Relaxed structures: Te2Se

A second layer was laid on a sheet of Te2Se, in different stackings. The atoms and the in-plane lattice relaxed, and the threefold axis kept the layers from sliding.

A sheet of Te2Se, relaxed in HSE06+D3 (VASP):
3
Lattice="-4.0373 0 0 2.0186 -3.4964 0 0 0 16.5623" pbc="T T F"
Te 0 0 6.569
Te -2.019 -1.165 8.423
Se 0 -2.331 9.98

A sheet of Te2Se, relaxed in rVV10 (VASP):
3
Lattice="-4.1487 0 0 2.0744 -3.5929 0 0 0 16.5623" pbc="T T F"
Te 0 0 6.508
Te -2.074 -1.198 8.425
Se 0 -2.395 10.039

A sheet of Te2Se, relaxed in r2SCAN+D3(BJ) (our DFT code):
3
Lattice="-4.0677 0 0 2.0339 -3.5228 0 0 0 16.5623" pbc="T T F"
Te 0 0 6.551
Te -2.034 -1.174 8.423
Se 0 -2.349 9.999

A sheet of Te2Se, relaxed in LDA (GPAW):
3
Lattice="-3.9925 0 0 1.9963 -3.4576 0 0 0 16.5623" pbc="T T F"
Te 0 0 6.566
Te -1.996 -1.153 8.423
Se 0 -2.305 9.983

A sheet of Te2Se, two layers, parallel, Te over Se, relaxed in HSE06+D3 (VASP):
6
Lattice="-4.0316 0 0 2.0158 -3.4914 0 0 0 23.5734" pbc="T T F"
Te -2.016 -1.164 6.486
Te 0 -2.328 8.342
Se 0 0 9.908
Te 0 0 13.668
Te -2.016 -1.164 15.528
Se 0 -2.328 17.088

A sheet of Te2Se, two layers, parallel, Te over Se, relaxed in rVV10 (VASP):
6
Lattice="-4.1452 0 0 2.0726 -3.5898 0 0 0 23.5734" pbc="T T F"
Te -2.073 -1.197 6.468
Te 0 -2.393 8.387
Se 0 0 10.027
Te 0 0 13.551
Te -2.073 -1.197 15.484
Se 0 -2.393 17.103

A sheet of Te2Se, two layers, parallel, Te over Se, relaxed in r2SCAN+D3(BJ) (our DFT code):
6
Lattice="-4.0601 0 0 2.0301 -3.5162 0 0 0 23.5734" pbc="T T F"
Te -2.03 -1.172 6.479
Te 0 -2.344 8.353
Se 0 0 9.942
Te 0 0 13.635
Te -2.03 -1.172 15.516
Se 0 -2.344 17.096

A sheet of Te2Se, two layers, parallel, Te over Se, relaxed in LDA (GPAW):
6
Lattice="-3.988 0 0 1.994 -3.4537 0 0 0 23.5734" pbc="T T F"
Te -1.994 -1.151 6.615
Te 0 -2.302 8.476
Se 0 0 10.064
Te 0 0 13.517
Te -1.994 -1.151 15.392
Se 0 -2.302 16.957

A sheet of Te2Se, two layers, turned 180°, Te over Se, relaxed in HSE06+D3 (VASP):
6
Lattice="-4.0328 0 0 2.0164 -3.4925 0 0 0 23.5734" pbc="T T F"
Te -2.016 -1.164 6.487
Te 0 -2.328 8.342
Se 0 0 9.907
Te 0 0 13.669
Te 0 -2.328 15.529
Se -2.016 -1.164 17.086

A sheet of Te2Se, two layers, turned 180°, Te over Se, relaxed in rVV10 (VASP):
6
Lattice="-4.1474 0 0 2.0737 -3.5918 0 0 0 23.5734" pbc="T T F"
Te -2.074 -1.197 6.465
Te 0 -2.395 8.384
Se 0 0 10.021
Te 0 0 13.557
Te 0 -2.395 15.49
Se -2.074 -1.197 17.104

A sheet of Te2Se, two layers, turned 180°, Te over Se, relaxed in r2SCAN+D3(BJ) (our DFT code):
6
Lattice="-4.0609 0 0 2.0305 -3.5169 0 0 0 23.5734" pbc="T T F"
Te -2.03 -1.172 6.476
Te 0 -2.345 8.349
Se 0 0 9.937
Te 0 0 13.64
Te 0 -2.345 15.52
Se -2.03 -1.172 17.098

A sheet of Te2Se, two layers, turned 180°, Te over Se, relaxed in LDA (GPAW):
6
Lattice="-3.9905 0 0 1.9952 -3.4559 0 0 0 23.5734" pbc="T T F"
Te -1.995 -1.152 6.609
Te 0 -2.304 8.468
Se 0 0 10.054
Te 0 0 13.527
Te 0 -2.304 15.401
Se -1.995 -1.152 16.961

A sheet of Te2Se, two layers, turned 180°, Te over Te, relaxed in HSE06+D3 (VASP):
6
Lattice="-4.0365 0 0 2.0182 -3.4957 0 0 0 22.8734" pbc="T T F"
Te -2.018 -1.165 6.478
Te 0 -2.33 8.332
Se 0 0 9.9
Te 0 -2.33 12.98
Te -2.018 -1.165 14.835
Se 0 0 16.395

A sheet of Te2Se, two layers, turned 180°, Te over Te, relaxed in rVV10 (VASP):
6
Lattice="-4.157 0 0 2.0785 -3.6 0 0 0 22.8734" pbc="T T F"
Te -2.078 -1.2 6.465
Te 0 -2.4 8.381
Se 0 0 10.026
Te 0 -2.4 12.86
Te -2.078 -1.2 14.782
Se 0 0 16.406

A sheet of Te2Se, two layers, turned 180°, Te over Te, relaxed in r2SCAN+D3(BJ) (our DFT code):
6
Lattice="-4.0659 0 0 2.033 -3.5212 0 0 0 22.8734" pbc="T T F"
Te -2.033 -1.174 6.484
Te 0 -2.347 8.358
Se 0 0 9.951
Te 0 -2.347 12.931
Te -2.033 -1.174 14.807
Se 0 0 16.39

A sheet of Te2Se, two layers, turned 180°, Te over Te, relaxed in LDA (GPAW):
6
Lattice="-3.993 0 0 1.9965 -3.4581 0 0 0 22.8734" pbc="T T F"
Te -1.997 -1.153 6.646
Te 0 -2.305 8.509
Se 0 0 10.115
Te 0 -2.305 12.776
Te -1.997 -1.153 14.649
Se 0 0 16.225
